Relaxed structures: FeAs

In FeAs, every Fe atom was replaced by Mn, Co or Mo. Each began in the structure of FeAs, and the atoms and the lattice relaxed within its symmetry.

MnAs (Pnma), spin-polarized, not the ground state, relaxed in PBE (VASP):
{"group": "Pnma", "cell": {"a": 5.623, "b": 3.539, "c": 6.158}, "sites": [["As", "4c", 0.2023, 0.25, 0.9214], ["Mn", "4c", 0.012, 0.25, 0.302]]}

CoAs (Pnma), relaxed in PBE (VASP):
{"group": "Pnma", "cell": {"a": 5.316, "b": 3.472, "c": 5.821}, "sites": [["As", "4c", 0.1996, 0.25, 0.4116], ["Co", "4c", 0.0006, 0.25, 0.803]]}

MoAs (Pnma), relaxed in PBE (VASP):
{"group": "Pnma", "cell": {"a": 6.052, "b": 3.383, "c": 6.433}, "sites": [["As", "4c", 0.1882, 0.25, 0.9316], ["Mo", "4c", 0.0137, 0.25, 0.3166]]}

MoAs (Pnma), held on the lattice of FeAs, relaxed in PBE (VASP):
{"group": "Pnma", "cell": {"a": 5.469, "b": 3.276, "c": 6.046}, "sites": [["As", "4c", 0.1731, 0.25, 0.9303], ["Mo", "4c", 0.0161, 0.25, 0.3182]]}
